Relaxed structures: C2H18CdN2O12S2

In C2H18CdN2O12S2 at 1 GPa, every Cd atom was replaced by Zn or Hg. Each began in the structure of C2H18CdN2O12S2, and the atoms and the lattice relaxed at 1 GPa within its symmetry.

C2H18CdN2O12S2 (P-1), at 1 GPa, relaxed in r2SCAN+D3(BJ):
{"group": "P-1", "cell": {"a": 6.833, "b": 7.091, "c": 7.288, "alpha": 74.85, "beta": 69.7, "gamma": 77.71}, "sites": [["C", "2i", 0.0434, 0.083, 0.4154], ["Cd", "1e", 0.5, 0.5, 0], ["H", "2i", 0.0818, 0.811, 0.6281], ["H", "2i", 0.0829, 0.5556, 0.2772], ["H", "2i", 0.0958, 0.9291, 0.195], ["H", "2i", 0.1376, 0.1606, 0.4574], ["H", "2i", 0.2388, 0.5416, 0.3951], ["H", "2i", 0.2404, 0.115, 0.1236], ["H", "2i", 0.3041, 0.9029, 0.2763], ["H", "2i", 0.3367, 0.8937, 0.7921], ["H", "2i", 0.4622, 0.7628, 0.6345], ["N", "2i", 0.1812, 0.001, 0.24], ["O", "2i", 0.1715, 0.1126, 0.8061], ["O", "2i", 0.1724, 0.462, 0.6596], ["O", "2i", 0.2247, 0.5818, 0.2607], ["O", "2i", 0.3093, 0.3126, 0.9378], ["O", "2i", 0.4418, 0.7768, 0.7707], ["O", "2i", 0.4991, 0.7579, 0.3901], ["S", "2i", 0.2886, 0.2829, 0.7502]]}

C2H18CdN2O12S2 (P-1), at 1 GPa, relaxed in r2SCAN+rVV10+SOC:
{"group": "P-1", "cell": {"a": 6.826, "b": 7.076, "c": 7.28, "alpha": 75.09, "beta": 69.44, "gamma": 77.72}, "sites": [["C", "2i", 0.0433, 0.0832, 0.4153], ["Cd", "1e", 0.5, 0.5, 0], ["H", "2i", 0.0826, 0.5551, 0.2789], ["H", "2i", 0.0828, 0.8115, 0.6278], ["H", "2i", 0.0975, 0.928, 0.1939], ["H", "2i", 0.1368, 0.1619, 0.4577], ["H", "2i", 0.2386, 0.542, 0.397], ["H", "2i", 0.2418, 0.115, 0.1228], ["H", "2i", 0.3056, 0.9026, 0.2755], ["H", "2i", 0.3358, 0.8945, 0.7935], ["H", "2i", 0.4628, 0.7632, 0.6351], ["N", "2i", 0.1825, 0.0007, 0.2391], ["O", "2i", 0.1702, 0.1135, 0.8063], ["O", "2i", 0.172, 0.4632, 0.6604], ["O", "2i", 0.2245, 0.582, 0.2624], ["O", "2i", 0.3082, 0.3137, 0.9385], ["O", "2i", 0.4419, 0.7776, 0.7718], ["O", "2i", 0.4989, 0.7573, 0.3908], ["S", "2i", 0.2881, 0.2838, 0.7504]]}

C2H18ZnN2O12S2 (P-1), at 1 GPa, relaxed in r2SCAN+D3(BJ):
{"group": "P-1", "cell": {"a": 6.733, "b": 6.86, "c": 7.096, "alpha": 76.44, "beta": 70.07, "gamma": 78.97}, "sites": [["C", "2i", 0.0416, 0.0872, 0.417], ["H", "2i", 0.086, 0.8122, 0.6297], ["H", "2i", 0.0988, 0.5513, 0.2576], ["H", "2i", 0.1117, 0.9335, 0.1819], ["H", "2i", 0.1264, 0.1748, 0.4672], ["H", "2i", 0.253, 0.1272, 0.125], ["H", "2i", 0.2539, 0.5444, 0.3784], ["H", "2i", 0.3138, 0.9101, 0.2779], ["H", "2i", 0.3262, 0.8774, 0.8199], ["H", "2i", 0.4616, 0.7509, 0.6533], ["N", "2i", 0.1915, 0.0081, 0.2376], ["O", "2i", 0.166, 0.1096, 0.8179], ["O", "2i", 0.1661, 0.462, 0.6545], ["O", "2i", 0.2435, 0.5774, 0.2401], ["O", "2i", 0.3146, 0.3313, 0.9337], ["O", "2i", 0.4346, 0.7604, 0.796], ["O", "2i", 0.4974, 0.24, 0.6024], ["S", "2i", 0.2859, 0.2863, 0.7492], ["Zn", "1e", 0.5, 0.5, 0]]}

C2H18ZnN2O12S2 (P-1), at 1 GPa, relaxed in rVV10:
{"group": "P-1", "cell": {"a": 6.816, "b": 6.956, "c": 7.179, "alpha": 75.51, "beta": 70.2, "gamma": 78.84}, "sites": [["C", "2i", 0.0463, 0.0851, 0.416], ["H", "2i", 0.0757, 0.8065, 0.6322], ["H", "2i", 0.0989, 0.549, 0.2545], ["H", "2i", 0.1043, 0.9316, 0.1854], ["H", "2i", 0.1389, 0.1639, 0.4647], ["H", "2i", 0.2518, 0.5427, 0.3775], ["H", "2i", 0.2525, 0.1209, 0.1234], ["H", "2i", 0.3096, 0.9017, 0.2783], ["H", "2i", 0.3306, 0.8801, 0.8136], ["H", "2i", 0.461, 0.7509, 0.6489], ["N", "2i", 0.189, 0.0029, 0.2381], ["O", "2i", 0.1656, 0.4656, 0.6527], ["O", "2i", 0.17, 0.1087, 0.8143], ["O", "2i", 0.242, 0.5783, 0.2381], ["O", "2i", 0.3117, 0.3295, 0.9368], ["O", "2i", 0.4383, 0.7627, 0.79], ["O", "2i", 0.4996, 0.7525, 0.3974], ["S", "2i", 0.2871, 0.2886, 0.7483], ["Zn", "1e", 0.5, 0.5, 0]]}

C2H18ZnN2O12S2 (P-1), at 1 GPa, relaxed in r2SCAN+rVV10+SOC:
{"group": "P-1", "cell": {"a": 6.727, "b": 6.846, "c": 7.087, "alpha": 76.75, "beta": 69.8, "gamma": 78.98}, "sites": [["C", "2i", 0.0411, 0.0873, 0.4167], ["H", "2i", 0.0876, 0.8135, 0.6297], ["H", "2i", 0.0992, 0.5501, 0.259], ["H", "2i", 0.1139, 0.9318, 0.181], ["H", "2i", 0.1246, 0.177, 0.467], ["H", "2i", 0.2539, 0.5446, 0.3802], ["H", "2i", 0.2544, 0.1271, 0.1241], ["H", "2i", 0.3158, 0.9104, 0.277], ["H", "2i", 0.3247, 0.8782, 0.8218], ["H", "2i", 0.4623, 0.7514, 0.6543], ["N", "2i", 0.1931, 0.0077, 0.2367], ["O", "2i", 0.1637, 0.1111, 0.818], ["O", "2i", 0.1658, 0.4634, 0.6549], ["O", "2i", 0.2438, 0.5776, 0.2416], ["O", "2i", 0.313, 0.3327, 0.9344], ["O", "2i", 0.4345, 0.7614, 0.7975], ["O", "2i", 0.4973, 0.2397, 0.6017], ["S", "2i", 0.2848, 0.2873, 0.7493], ["Zn", "1e", 0.5, 0.5, 0]]}

C2H18HgN2O12S2 (P-1), at 1 GPa, relaxed in r2SCAN+D3(BJ):
{"group": "P-1", "cell": {"a": 6.867, "b": 7.19, "c": 7.316, "alpha": 74.15, "beta": 69.66, "gamma": 76.78}, "sites": [["C", "2i", 0.0427, 0.0818, 0.4146], ["H", "2i", 0.0822, 0.5565, 0.2781], ["H", "2i", 0.0827, 0.811, 0.6283], ["H", "2i", 0.09, 0.9288, 0.1979], ["H", "2i", 0.1394, 0.156, 0.4538], ["H", "2i", 0.2343, 0.1119, 0.1226], ["H", "2i", 0.2383, 0.5433, 0.3956], ["H", "2i", 0.3001, 0.9004, 0.2751], ["H", "2i", 0.3528, 0.9009, 0.7773], ["H", "2i", 0.4712, 0.767, 0.6232], ["Hg", "1e", 0.5, 0.5, 0], ["N", "2i", 0.1766, 0.9993, 0.2399], ["O", "2i", 0.1695, 0.463, 0.6593], ["O", "2i", 0.1792, 0.1142, 0.7979], ["O", "2i", 0.22, 0.5891, 0.2627], ["O", "2i", 0.2988, 0.31, 0.9425], ["O", "2i", 0.4641, 0.7892, 0.7522], ["O", "2i", 0.4969, 0.749, 0.3861], ["S", "2i", 0.2881, 0.2849, 0.7503]]}

C2H18HgN2O12S2 (P-1), at 1 GPa, relaxed in r2SCAN+rVV10+SOC:
{"group": "P-1", "cell": {"a": 6.861, "b": 7.149, "c": 7.273, "alpha": 75.73, "beta": 68.75, "gamma": 76.69}, "sites": [["C", "2i", 0.0392, 0.0825, 0.4155], ["H", "2i", 0.0835, 0.5545, 0.2824], ["H", "2i", 0.0909, 0.8171, 0.6248], ["H", "2i", 0.1003, 0.9272, 0.1913], ["H", "2i", 0.1284, 0.1645, 0.4561], ["H", "2i", 0.2381, 0.5436, 0.4013], ["H", "2i", 0.2381, 0.1146, 0.1224], ["H", "2i", 0.3073, 0.9043, 0.2709], ["H", "2i", 0.3479, 0.9032, 0.7829], ["H", "2i", 0.4729, 0.7677, 0.6258], ["Hg", "1e", 0.5, 0.5, 0], ["N", "2i", 0.1822, 0.0006, 0.2367], ["O", "2i", 0.1661, 0.4661, 0.6637], ["O", "2i", 0.171, 0.1188, 0.8003], ["O", "2i", 0.2199, 0.5899, 0.2688], ["O", "2i", 0.2897, 0.3168, 0.9477], ["O", "2i", 0.462, 0.7914, 0.7569], ["O", "2i", 0.4996, 0.7508, 0.3844], ["S", "2i", 0.2823, 0.2879, 0.7536]]}
